Relaxed structures: Ti6AlGa2N3

The Al and Ga atoms of Ti6AlGa2N3 were arranged in different patterns on the sites that they share. All patterns used one cell of 24 atoms with 6 of these sites, and the atoms and the lattice relaxed.

Ti6AlGa2N3 (C2/m), C2/m order with 67% unlike pairs, relaxed in r2SCAN:
{"group": "C2/m", "cell": {"a": 5.169, "b": 8.954, "c": 6.96, "beta": 104.35}, "sites": [["Al", "2a", 0, 0, 0], ["Ga", "4g", 0, 0.3334, 0], ["N", "2d", 0, 0.5, 0.5], ["N", "4h", 0, 0.1664, 0.5], ["Ti", "4i", 0.2251, 0, 0.672], ["Ti", "8j", 0.2238, 0.3329, 0.6722]]}

Ti6AlGa2N3 (C2/m), C2/m order with 67% unlike pairs, relaxed in PBEsol:
{"group": "C2/m", "cell": {"a": 5.137, "b": 8.9, "c": 6.923, "beta": 104.33}, "sites": [["Al", "2a", 0, 0, 0], ["Ga", "4g", 0, 0.3334, 0], ["N", "2d", 0, 0.5, 0.5], ["N", "4h", 0, 0.1664, 0.5], ["Ti", "4i", 0.2248, 0, 0.6711], ["Ti", "8j", 0.2233, 0.3328, 0.6713]]}

Ti6AlGa2N3 (C2/c), relaxed in PBEsol:
{"group": "C2/c", "cell": {"a": 5.137, "b": 8.9, "c": 13.524, "beta": 97.26}, "sites": [["Al", "4e", 0, 0.4168, 0.75], ["Ga", "4e", 0, 0.0833, 0.75], ["Ga", "4e", 0, 0.25, 0.25], ["N", "4c", 0.25, 0.25, 0], ["N", "8f", 0.2496, 0.4168, 0.5], ["Ti", "8f", 0.1107, "1/12", 0.0857], ["Ti", "8f", 0.1123, 0.4161, 0.0856], ["Ti", "8f", 0.1123, 0.2495, 0.5857]]}

Ti6AlGa2N3 (C2/m), C2/m order with 33% unlike pairs, relaxed in r2SCAN:
{"group": "C2/m", "cell": {"a": 5.169, "b": 8.956, "c": 13.59, "beta": 97.26}, "sites": [["Al", "4g", 0, 0.1667, 0], ["Ga", "2b", 0, 0.5, 0], ["Ga", "2c", 0, 0, 0.5], ["Ga", "4h", 0, 0.3333, 0.5], ["N", "4i", 0.2494, 0.5, 0.7475], ["N", "8j", 0.2491, 0.1668, 0.7475], ["Ti", "4i", 0.112, 0, 0.8338], ["Ti", "4i", 0.1126, 0.5, 0.3385], ["Ti", "8j", 0.1106, 0.3338, 0.8338], ["Ti", "8j", 0.1126, 0.1667, 0.3384]]}

Ti6AlGa2N3 (C2/m), C2/m order with 33% unlike pairs, relaxed in PBEsol:
{"group": "C2/m", "cell": {"a": 5.139, "b": 8.903, "c": 13.519, "beta": 97.27}, "sites": [["Al", "4g", 0, 0.1667, 0], ["Ga", "2b", 0, 0.5, 0], ["Ga", "2c", 0, 0, 0.5], ["Ga", "4h", 0, 0.3333, 0.5], ["N", "4i", 0.2495, 0.5, 0.7476], ["N", "8j", 0.2491, 0.1668, 0.7476], ["Ti", "4i", 0.112, 0, 0.8333], ["Ti", "4i", 0.1126, 0.5, 0.3381], ["Ti", "8j", 0.1105, 0.3339, 0.8333], ["Ti", "8j", 0.1126, 0.1667, 0.3379]]}
